Relaxed structures: InGaAlAs3

In InGaAlAs3, one As atom in 18 (next to 1 Al, 1 Ga and 2 In) was replaced by Sn, Sb or Bi. All runs used one cell of 36 atoms, in which the atoms and the lattice relaxed.

InGaAlAs3 (C2), relaxed in r2SCAN:
{"group": "C2", "cell": {"a": 5.806, "b": 17.423, "c": 5.829, "beta": 90.06}, "sites": [["Al", "2a", 0, 0.3307, 0], ["Al", "2b", 0, 0.1667, 0.5], ["As", "4c", 0.239, 0.2458, 0.2424], ["As", "4c", 0.2397, 0.0875, 0.7569], ["As", "4c", 0.2497, 0.9166, 0.2242], ["Ga", "2a", 0, 0.0032, 0], ["Ga", "2a", 0, 0.6665, 0], ["In", "2b", 0, 0.5004, 0.5], ["In", "2b", 0, 0.8327, 0.5]]}

InGaAlAs3 (C2), relaxed in PBEsol:
{"group": "C2", "cell": {"a": 5.794, "b": 17.389, "c": 5.816, "beta": 90.07}, "sites": [["Al", "2a", 0, 0.3307, 0], ["Al", "2b", 0, 0.1667, 0.5], ["As", "4c", 0.2397, 0.2458, 0.2422], ["As", "4c", 0.2402, 0.0874, 0.7571], ["As", "4c", 0.2493, 0.9167, 0.2246], ["Ga", "2a", 0, 0.0033, 0], ["Ga", "2a", 0, 0.6664, 0], ["In", "2b", 0, 0.5003, 0.5], ["In", "2b", 0, 0.8327, 0.5]]}

InGaAlAs3 (C2), relaxed in HSE06:
{"group": "C2", "cell": {"a": 5.814, "b": 17.451, "c": 5.834, "beta": 90.03}, "sites": [["Al", "2a", 0, 0.3307, 0], ["Al", "2b", 0, 0.1667, 0.5], ["As", "4c", 0.2391, 0.2459, 0.2429], ["As", "4c", 0.24, 0.0874, 0.7565], ["As", "4c", 0.2499, 0.4165, 0.7749], ["Ga", "2a", 0, 0.003, 0], ["Ga", "2a", 0, 0.6666, 0], ["In", "2b", 0, 0.5004, 0.5], ["In", "2b", 0, 0.8328, 0.5]]}

Sn substituting for As (next to 1 Al, 1 Ga and 2 In) in InGaAlAs3 (C2), 1 in 18, relaxed in r2SCAN:
36
Lattice="-5.7901 -0.0077 -5.8223 -2.9527 -8.8087 5.8683 -2.9104 8.7818 5.8491" pbc="T T T"
As -7.218 -1.568 -1.399
As -7.324 4.448 -1.394
Sn -4.323 1.413 -1.242
Al -5.826 -5.827 0.021
Ga -8.713 -2.913 0.018
Ga -2.921 -2.945 0.019
Al -8.708 2.944 0.034
Ga -5.862 -0.147 0.084
As -1.487 1.448 1.308
As -7.218 -4.319 1.422
As -7.304 1.417 1.372
As -7.325 7.213 1.416
As -4.441 -1.606 1.483
As -4.315 4.504 1.48
In -2.935 -5.866 2.932
In -8.75 -5.817 2.908
In -2.929 -0.025 2.931
In -5.828 2.912 2.935
Al -8.718 5.838 2.948
Al -5.841 -2.965 2.972
In -8.764 -0.022 2.985
As -7.34 4.44 4.448
As -4.308 7.234 4.442
As -4.412 -4.311 4.456
As -7.239 -1.566 4.459
As -4.367 1.447 4.537
As -10.215 1.439 4.595
Ga -5.816 -0.075 5.846
Ga -2.921 8.729 5.843
Al -5.781 -5.668 5.943
Ga -8.758 -2.957 5.868
As -7.262 1.436 7.144
As -4.454 -1.561 7.289
As -4.314 4.439 7.275
In -8.707 -0.071 8.713
Al -5.85 -2.929 8.819

Sn substituting for As (next to 1 Al, 1 Ga and 2 In) in InGaAlAs3 (C2), 1 in 18, relaxed in PBEsol:
36
Lattice="-5.7744 -0.0083 -5.8081 -2.9409 -8.7877 5.8491 -2.9072 8.7707 5.8403" pbc="T T T"
As -7.195 -1.557 -1.398
As -7.296 4.436 -1.392
Sn -4.302 1.415 -1.237
Al -5.808 -5.815 0.019
Ga -8.687 -2.901 0.016
Ga -2.91 -2.937 0.016
Al -8.685 2.944 0.035
Ga -5.845 -0.143 0.086
As -1.485 1.446 1.304
As -7.201 -4.308 1.415
As -7.281 1.415 1.37
As -7.307 7.207 1.413
As -4.425 -1.6 1.476
As -4.314 4.507 1.487
In -8.727 -5.81 2.895
In -2.922 -0.02 2.922
In -5.816 2.91 2.93
Al -8.697 5.834 2.943
Al -5.828 -2.957 2.966
In -8.743 -0.014 2.98
As -4.392 -4.3 4.442
As -7.222 -1.555 4.448
As -7.317 4.438 4.44
As -4.304 7.228 4.437
As -4.357 1.446 4.524
As -10.192 1.442 4.584
Ga -5.8 -0.071 5.832
Ga -2.923 8.717 5.835
Al -5.771 -5.641 5.934
Ga -8.738 -2.944 5.85
As -7.242 1.435 7.129
As -4.437 -1.551 7.269
As -4.308 4.436 7.259
In -8.69 -0.061 8.694
Al -5.832 -2.913 8.803
In -5.834 2.915 8.76

Sn substituting for As (next to 1 Al, 1 Ga and 2 In) in InGaAlAs3 (C2), 1 in 18, relaxed in HSE06:
36
Lattice="-5.7911 -0.016 -5.8382 -2.9572 -8.8165 5.8758 -2.9048 8.7962 5.8713" pbc="T T T"
As -7.217 -1.573 -1.407
As -7.315 4.44 -1.398
Sn -4.311 1.408 -1.238
Al -5.828 -5.837 0.013
Ga -2.923 -2.953 0.015
Ga -8.716 -2.925 0.014
Al -8.707 2.94 0.035
Ga -5.864 -0.154 0.09
As -1.489 1.45 1.312
As -7.214 -4.327 1.422
As -7.301 1.419 1.382
As -7.325 7.217 1.42
As -4.436 -1.609 1.49
As -4.311 4.515 1.499
In -2.942 -5.875 2.934
In -8.757 -5.826 2.893
In -2.928 -0.025 2.938
In -5.824 2.915 2.945
Al -5.842 -2.97 2.98
In -8.762 -0.026 2.991
Al -8.716 5.841 2.957
As -4.414 -4.32 4.464
As -7.239 -1.566 4.467
As -4.362 1.45 4.546
As -7.335 4.444 4.458
As -4.308 7.251 4.458
As -10.209 1.441 4.6
Ga -8.76 -2.965 5.879
Ga -5.816 -0.072 5.861
Ga -2.918 8.748 5.861
Al -5.798 -5.666 5.96
As -7.264 1.441 7.169
As -4.45 -1.555 7.31
As -4.311 4.444 7.3
In -8.721 -0.073 8.723
Al -5.852 -2.922 8.843

Sb substituting for As (next to 1 Al, 1 Ga and 2 In) in InGaAlAs3 (C2), 1 in 18, relaxed in r2SCAN:
36
Lattice="-5.8358 -0.005 -5.8573 -2.9202 -8.7523 5.8521 -2.9057 8.7479 5.8527" pbc="T T T"
As -7.25 -1.55 -1.441
As -7.365 4.448 -1.425
Sb -4.377 1.448 -1.319
Al -5.837 -5.788 -0.006
Ga -2.923 -2.921 -0.001
Ga -5.907 -0.142 0.064
As -7.313 1.443 1.337
As -1.456 1.457 1.311
As -7.224 -4.28 1.393
As -4.31 4.477 1.45
As -7.348 7.189 1.394
As -4.437 -1.564 1.45
In -8.803 -5.762 2.85
In -2.92 -5.827 2.926
Al -5.837 -2.934 2.942
In -8.767 -0.017 2.942
In -2.915 -0.003 2.916
In -5.826 2.917 2.92
Al -8.739 5.819 2.919
Al -2.911 5.849 2.949
As -4.418 -4.29 4.44
As -7.231 -1.538 4.43
As -7.346 4.439 4.427
As -4.298 7.212 4.444
As -10.212 1.456 4.546
As -4.363 1.455 4.528
Ga -8.749 -2.932 5.835
Ga -2.911 -2.899 5.838
Ga -5.812 -0.06 5.837
Al -5.768 -5.706 5.922
Al -2.91 2.954 5.851
Ga -2.906 8.701 5.854
As -7.257 1.458 7.135
As -4.432 -1.535 7.277
As -4.303 4.44 7.271
In -8.676 -0.082 8.691

Sb substituting for As (next to 1 Al, 1 Ga and 2 In) in InGaAlAs3 (C2), 1 in 18, relaxed in PBEsol:
36
Lattice="-5.8244 -0.0047 -5.844 -2.9134 -8.7333 5.8381 -2.8996 8.729 5.8386" pbc="T T T"
As -7.237 -1.544 -1.44
As -7.345 4.438 -1.422
Sb -4.369 1.446 -1.315
Al -5.826 -5.776 -0.006
Ga -2.917 -2.915 -0.001
Al -8.727 2.943 -0.008
Ga -5.894 -0.144 0.064
As -7.295 1.438 1.334
As -1.452 1.45 1.308
As -7.213 -4.269 1.387
As -4.424 -1.56 1.446
As -4.307 4.47 1.447
As -7.33 7.175 1.388
In -8.785 -5.751 2.841
In -2.914 -5.816 2.918
Al -5.826 -2.928 2.935
In -8.75 -0.015 2.933
In -2.909 -0.001 2.909
In -5.814 2.909 2.912
Al -8.72 5.807 2.911
Al -2.905 5.838 2.942
As -4.404 -4.281 4.428
As -7.219 -1.532 4.42
As -7.326 4.429 4.417
As -4.293 7.199 4.436
As -10.194 1.452 4.532
As -4.356 1.45 4.516
Ga -8.73 -2.924 5.819
Ga -2.905 -2.891 5.822
Ga -5.799 -0.062 5.822
Ga -2.899 8.68 5.84
Al -5.756 -5.691 5.91
As -7.24 1.453 7.12
As -4.419 -1.531 7.258
As -4.297 4.431 7.252
In -8.659 -0.08 8.67

Sb substituting for As (next to 1 Al, 1 Ga and 2 In) in InGaAlAs3 (C2), 1 in 18, relaxed in HSE06:
36
Lattice="-5.8423 -0.005 -5.8603 -2.9255 -8.765 5.8572 -2.9114 8.7609 5.858" pbc="T T T"
As -7.261 -1.549 -1.443
As -7.374 4.451 -1.428
Sb -4.379 1.453 -1.321
Al -5.845 -5.797 -0.005
Ga -2.927 -2.928 0
Ga -5.914 -0.138 0.065
As -7.325 1.448 1.344
As -1.461 1.461 1.317
As -7.234 -4.289 1.399
As -7.357 7.202 1.399
As -4.442 -1.563 1.454
As -4.316 4.48 1.454
In -8.814 -5.773 2.856
In -2.925 -5.837 2.929
Al -5.846 -2.937 2.945
In -8.779 -0.017 2.945
In -2.92 -0.003 2.92
In -5.835 2.921 2.923
Al -8.752 5.828 2.923
Al -2.915 5.857 2.951
As -4.425 -4.299 4.441
As -7.243 -1.538 4.433
As -7.357 4.443 4.429
As -4.307 7.225 4.446
As -10.225 1.46 4.546
As -4.369 1.459 4.529
Ga -8.762 -2.938 5.841
Ga -2.917 -2.906 5.843
Ga -5.822 -0.058 5.843
Al -5.778 -5.715 5.927
Al -2.916 2.959 5.856
Ga -2.912 8.716 5.859
As -7.272 1.462 7.148
As -4.438 -1.535 7.286
As -4.311 4.444 7.28
In -8.692 -0.082 8.701

Bi substituting for As (next to 1 Al, 1 Ga and 2 In) in InGaAlAs3 (C2), 1 in 18, relaxed in r2SCAN:
36
Lattice="-5.8455 -0.0073 -5.8662 -2.9285 -8.7685 5.861 -2.9071 8.7617 5.8615" pbc="T T T"
As -7.27 -1.561 -1.452
As -7.379 4.454 -1.429
Bi -4.38 1.449 -1.307
Al -5.85 -5.798 -0.009
Ga -2.931 -2.93 -0.002
Ga -5.95 -0.179 0.092
As -7.334 1.441 1.348
As -1.457 1.458 1.312
As -7.235 -4.281 1.386
As -7.359 7.191 1.387
As -4.445 -1.58 1.463
As -4.316 4.496 1.463
In -8.832 -5.755 2.832
In -2.927 -5.84 2.93
In -2.92 -0.001 2.916
In -5.833 2.918 2.922
Al -8.75 5.823 2.92
Al -5.85 -2.946 2.953
In -8.789 -0.021 2.952
Al -2.913 5.865 2.962
As -4.42 -4.295 4.448
As -7.244 -1.544 4.437
As -7.356 4.443 4.431
As -4.366 1.456 4.531
As -4.301 7.224 4.455
As -10.232 1.456 4.556
Ga -8.766 -2.943 5.837
Ga -2.917 -2.9 5.84
Ga -5.816 -0.063 5.84
Al -2.913 2.957 5.857
Ga -2.908 8.717 5.862
Al -5.753 -5.684 5.961
As -7.261 1.46 7.135
As -4.44 -1.539 7.289
As -4.308 4.444 7.281
In -8.67 -0.106 8.675

Bi substituting for As (next to 1 Al, 1 Ga and 2 In) in InGaAlAs3 (C2), 1 in 18, relaxed in PBEsol:
36
Lattice="-5.8342 -0.007 -5.8523 -2.9218 -8.7483 5.8464 -2.9007 8.7412 5.8464" pbc="T T T"
As -7.257 -1.554 -1.452
As -7.359 4.443 -1.427
Bi -4.373 1.449 -1.298
Al -5.838 -5.785 -0.008
Ga -2.924 -2.923 -0.003
Ga -5.938 -0.184 0.093
As -7.316 1.435 1.345
As -1.452 1.45 1.309
As -7.225 -4.269 1.38
As -7.341 7.175 1.38
As -4.432 -1.577 1.459
As -4.314 4.489 1.461
In -8.815 -5.743 2.821
In -2.92 -5.828 2.921
Al -5.84 -2.941 2.946
In -8.772 -0.019 2.943
In -2.915 0.002 2.908
In -5.821 2.909 2.913
Al -8.73 5.809 2.911
Al -2.908 5.854 2.956
As -4.405 -4.286 4.435
As -7.232 -1.537 4.426
As -7.335 4.431 4.419
As -4.298 7.21 4.446
As -10.213 1.451 4.542
As -4.359 1.45 4.518
Ga -8.746 -2.936 5.82
Ga -2.91 -2.891 5.823
Ga -5.803 -0.066 5.825
Al -2.905 2.949 5.841
Ga -2.901 8.694 5.847
Al -5.738 -5.666 5.951
As -7.243 1.454 7.119
As -4.428 -1.536 7.269
As -4.301 4.433 7.261
In -8.654 -0.102 8.654

Bi substituting for As (next to 1 Al, 1 Ga and 2 In) in InGaAlAs3 (C2), 1 in 18, relaxed in HSE06:
36
Lattice="-5.8516 -0.0072 -5.869 -2.9335 -8.7806 5.8659 -2.9128 8.7744 5.8669" pbc="T T T"
As -7.28 -1.559 -1.453
As -7.387 4.457 -1.432
Bi -4.381 1.453 -1.31
Al -5.857 -5.807 -0.007
Ga -2.934 -2.936 -0.002
Ga -5.955 -0.174 0.092
As -1.462 1.462 1.319
As -7.245 -4.29 1.393
As -7.345 1.446 1.354
As -7.368 7.204 1.393
As -4.45 -1.578 1.466
As -4.324 4.498 1.467
In -8.843 -5.766 2.838
In -2.932 -5.849 2.933
In -2.926 -0.001 2.92
In -5.842 2.922 2.926
Al -8.762 5.832 2.925
Al -5.858 -2.949 2.956
In -8.8 -0.022 2.955
Al -2.918 5.873 2.964
As -4.426 -4.304 4.449
As -7.256 -1.543 4.44
As -7.366 4.446 4.433
As -4.373 1.46 4.532
As -4.31 7.236 4.457
As -10.243 1.46 4.556
Ga -8.779 -2.95 5.844
Ga -2.921 -2.907 5.846
Ga -5.826 -0.06 5.847
Al -2.919 2.961 5.862
Ga -2.913 8.732 5.867
Al -5.763 -5.694 5.965
As -7.275 1.463 7.149
As -4.446 -1.539 7.298
As -4.317 4.448 7.291
In -8.685 -0.106 8.686
